Relaxed structures: Hf2Au

Biaxial strain was applied to Hf2Au in the (001) plane. Positive strain is tensile. The atoms and the rest of the lattice relaxed, so that the only stress is the imposed one.

Hf2Au (I4/mmm), +1.5% biaxial strain in the (001) plane, relaxed in PBE (VASP):
{"group": "I4/mmm", "cell": {"a": 3.295, "c": 11.472}, "sites": [["Au", "2a", 0, 0, 0], ["Hf", "4e", 0, 0, 0.3378]]}

Hf2Au (I4/mmm), +3% biaxial strain in the (001) plane, relaxed in PBE (VASP):
{"group": "I4/mmm", "cell": {"a": 3.344, "c": 11.243}, "sites": [["Au", "2a", 0, 0, 0], ["Hf", "4e", 0, 0, 0.338]]}

Hf2Au (I4/mmm), +4.5% biaxial strain in the (001) plane, relaxed in PBE (VASP):
{"group": "I4/mmm", "cell": {"a": 3.392, "c": 11.006}, "sites": [["Au", "2a", 0, 0, 0], ["Hf", "4e", 0, 0, 0.3382]]}

Hf2Au (I4/mmm), +4.5% biaxial strain in the (001) plane, other dimensions held, relaxed in PBE (VASP):
{"group": "I4/mmm", "cell": {"a": 3.392, "c": 11.695}, "sites": [["Au", "2a", 0, 0, 0], ["Hf", "4e", 0, 0, 0.3376]]}
